Relaxed structures: TaMoSe2Te2

In TaMoSe2Te2, one Te atom in 8 (next to 3 Ta) was replaced by Br or I. All runs used one cell of 24 atoms, in which the atoms and the lattice relaxed.

Br substituting for Te (next to 3 Ta) in TaMoSe2Te2 (P3m1), 1 in 8, relaxed in r2SCAN+D3(BJ) (VASP):
{"group": "P3m1", "cell": {"a": 6.942, "c": 13.552}, "sites": [["Br", "1a", 0, 0, 0.3562], ["Mo", "1a", 0, 0, 0.7673], ["Mo", "3d", 0.5001, 0.0002, 0.7665], ["Se", "1a", 0, 0, 0.1193], ["Se", "1b", "1/3", "2/3", 0.8832], ["Se", "3d", 0.0033, 0.5016, 0.1118], ["Se", "3d", 0.3337, 0.1669, 0.8836], ["Ta", "1b", "1/3", "2/3", 0.2351], ["Ta", "3d", 0.3531, 0.1766, 0.2323], ["Te", "1b", "1/3", "2/3", 0.6314], ["Te", "3d", 0.3322, 0.1661, 0.6313], ["Te", "3d", 0.5, 0.0001, 0.377]]}

Br substituting for Te (next to 3 Ta) in TaMoSe2Te2 (P3m1), 1 in 8, relaxed in rev-vdW-DF2 (VASP):
{"group": "P3m1", "cell": {"a": 6.936, "c": 13.552}, "sites": [["Br", "1a", 0, 0, 0.3567], ["Mo", "1a", 0, 0, 0.7671], ["Mo", "3d", 0.5002, 0.0003, 0.7663], ["Se", "1a", 0, 0, 0.118], ["Se", "1b", "1/3", "2/3", 0.8844], ["Se", "3d", 0.0032, 0.5016, 0.1104], ["Se", "3d", 0.3337, 0.1669, 0.8848], ["Ta", "1b", "1/3", "2/3", 0.2355], ["Ta", "3d", 0.3528, 0.1764, 0.2327], ["Te", "1b", "1/3", "2/3", 0.6297], ["Te", "3d", 0.3321, 0.1661, 0.6295], ["Te", "3d", 0.5001, 0.0001, 0.3792]]}

I substituting for Te (next to 3 Ta) in TaMoSe2Te2 (P3m1), 1 in 8, relaxed in r2SCAN+D3(BJ) (VASP) (doubtful):
{"group": "P3m1", "cell": {"a": 6.983, "c": 13.553}, "sites": [["I", "1a", 0, 0, 0.3679], ["Mo", "1a", 0, 0, 0.7669], ["Mo", "3d", 0.5, 0.0001, 0.7665], ["Se", "1a", 0, 0, 0.1208], ["Se", "1b", "1/3", "2/3", 0.8828], ["Se", "3d", 0.0045, 0.5022, 0.1108], ["Se", "3d", 0.3334, 0.1667, 0.8831], ["Ta", "1b", "1/3", "2/3", 0.2333], ["Ta", "3d", 0.3559, 0.178, 0.2311], ["Te", "1b", "1/3", "2/3", 0.6319], ["Te", "3d", 0.0002, 0.5001, 0.3752], ["Te", "3d", 0.3329, 0.1665, 0.632]]}

I substituting for Te (next to 3 Ta) in TaMoSe2Te2 (P3m1), 1 in 8, relaxed in rev-vdW-DF2 (VASP):
{"group": "P3m1", "cell": {"a": 6.978, "c": 13.542}, "sites": [["I", "1a", 0, 0, 0.3689], ["Mo", "1a", 0, 0, 0.7666], ["Mo", "3d", 0.5001, 0.0001, 0.7662], ["Se", "1a", 0, 0, 0.1198], ["Se", "1b", "1/3", "2/3", 0.8839], ["Se", "3d", 0.0045, 0.5022, 0.1094], ["Se", "3d", 0.3334, 0.1667, 0.8842], ["Ta", "1b", "1/3", "2/3", 0.2339], ["Ta", "3d", 0.3557, 0.1778, 0.2317], ["Te", "1b", "1/3", "2/3", 0.6299], ["Te", "3d", 0.0002, 0.5001, 0.3776], ["Te", "3d", 0.3329, 0.1664, 0.6299]]}
